Relaxed structures: Cd2SnO4

In Cd2SnO4, one Cd atom in 8 was replaced by Al, Cu or In. All runs used one cell of 28 atoms, in which the atoms and the lattice relaxed.

Al substituting for Cd in Cd2SnO4 (Pbam), 1 in 8, relaxed in PBE:
28
Lattice="0 0 6.479 5.5649 -0.0219 3.2395 -0.0393 10.0799 0" pbc="T T T"
O 1.39 0.345 1.62
Al 0.309 3.281 1.62
O 1.217 5.171 1.62
Cd 2.477 8.331 1.62
O 1.847 3.077 3.05
Sn 0.047 0.075 3.217
Sn 2.739 4.95 3.23
O 3.493 6.877 3.239
O 0.715 8.181 3.27
O 4.986 2.103 3.487
O 1.312 0.526 4.859
Cd 3.12 1.817 4.859
Cd 0.301 3.22 4.859
O 4.1 4.335 4.859
O 1.451 5.314 4.859
Cd 5.24 6.818 4.859
Cd 2.445 8.298 4.859
O 4.215 9.728 4.859
O 4.986 2.103 6.231
O 0.715 8.181 6.448
Sn 0.047 0.075 6.501
Sn 2.739 4.95 6.488
O 3.493 6.877 6.48
O 1.847 3.077 6.669
Cd 3.118 1.804 8.099
O 4.034 4.561 8.099
Cd 5.233 6.768 8.099
O 4.217 9.905 8.099

Cu substituting for Cd in Cd2SnO4 (Pbam), 1 in 8, spin-polarized, relaxed in PBE:
28
Lattice="0 0 6.4156 5.6439 -0.0448 3.2078 -0.0802 10.1147 0" pbc="T T T"
O 1.396 0.346 1.604
Cu 0.536 2.764 1.604
O 1.482 5.628 1.604
Cd 2.412 8.257 1.604
O 1.909 3.097 3.066
Sn 0.039 0.007 3.203
Sn 2.712 5.047 3.199
O 3.544 6.969 3.241
O 0.699 8.19 3.241
O 4.982 1.959 3.329
O 1.359 0.468 4.812
Cd 3.164 1.923 4.812
Cd 0.255 3.328 4.812
O 3.929 4.486 4.812
O 1.352 5.405 4.812
Cd 5.233 6.719 4.812
Cd 2.448 8.366 4.812
O 4.262 9.718 4.812
O 4.982 1.959 6.295
Sn 0.039 0.007 6.42
Sn 2.712 5.047 6.425
O 3.544 6.969 6.383
O 0.699 8.19 6.383
O 1.909 3.097 6.557
Cd 3.212 1.762 8.02
O 4.045 4.606 8.02
Cd 5.24 6.792 8.02
O 4.232 9.8 8.02

In substituting for Cd in Cd2SnO4 (Pbam), 1 in 8, relaxed in PBE:
28
Lattice="0 0 6.5049 5.6399 0.0001 3.2525 0.0002 10.1591 0" pbc="T T T"
Sn 0.013 0.005 0.009
O 1.339 0.408 1.626
In 0.342 3.283 1.626
O 1.418 5.392 1.626
Cd 2.51 8.393 1.626
Sn 0.013 0.005 3.244
O 1.999 3.131 3.186
Sn 2.821 5.073 3.249
O 4.928 2.002 3.334
O 3.582 7.007 3.251
O 0.766 8.22 3.257
O 1.316 0.414 4.879
Cd 3.115 1.766 4.879
Cd 0.323 3.304 4.879
O 4.163 4.586 4.879
O 1.506 5.443 4.879
Cd 5.315 6.901 4.879
Cd 2.492 8.367 4.879
O 4.31 9.773 4.879
O 4.928 2.002 6.423
Sn 2.821 5.073 6.509
O 3.582 7.007 6.506
O 0.766 8.22 6.501
O 1.999 3.131 6.571
Cd 3.191 1.785 8.131
O 4.134 4.674 8.131
Cd 5.323 6.858 8.131
O 4.304 9.847 8.131
